Crystal record: FePdNi (Imm2)

FePdNi was modelled from FeCoNi (Imm2; itself made from Ni by substitution) by replacing Co by Pd.

Structure relaxed by PBEsol in the program VASP. Relaxed separately: the machine-learned potential MACE-MPA-0.

Computing times, on virtual CPUs of a shared Intel Xeon server
Method | k-points | One run
PBEsol (VASP) | 15×15×15 | 3.9 min on 1 CPU
MACE-MPA-0 | n/a | under 1 s on 1 CPU
One run is the wall time to compute the 3-atom cell from scratch, at fixed geometry with those k-points, plus any analysis of its bands, orbitals and charges, which differs between methods.

The Fermi velocity is from interpolated bands, which at times puts it 10 to 20% too low. The density of states is a broadened average over interpolated bands, and can be 20% or more from the value at the Fermi level itself. Bulk FePdNi was computed with parallel spins. At its relaxed geometry under PBEsol, one antiparallel start ends about 45 meV per magnetic atom higher, and no other order was tried.

data_FePdNi
_symmetry_space_group_name_H-M 'Imm2'
_symmetry_Int_Tables_number 44
_cell_length_a 2.634
_cell_length_b 3.493
_cell_length_c 7.983
_cell_angle_alpha 90
_cell_angle_beta 90
_cell_angle_gamma 90
loop_
_atom_site_label
_atom_site_fract_x
_atom_site_fract_y
_atom_site_fract_z
Fe1 0 0 0.3418
Pd1 0 0 0.6665
Ni1 0 0 0.9917

Formation energy (eV/atom): PBEsol gives −0.035, MACE-MPA-0 gives −0.042
Spin moment per atom (μB): PBEsol gives 1.25
Volume per atom (Å³): PBEsol gives 12.24, MACE-MPA-0 gives 13.03
Bulk modulus (GPa): MACE-MPA-0 gives 172
Density of states at E_F (states/eV per atom): PBEsol gives 0.73
Mean Fermi velocity (10⁵ m/s): PBEsol gives 3.7

It has no band gap in PBEsol, and the states at the Fermi level are mainly Ni d and Fe d.

At 0 K, MACE-MPA-0 finds no imaginary vibration in a supercell of 48 atoms.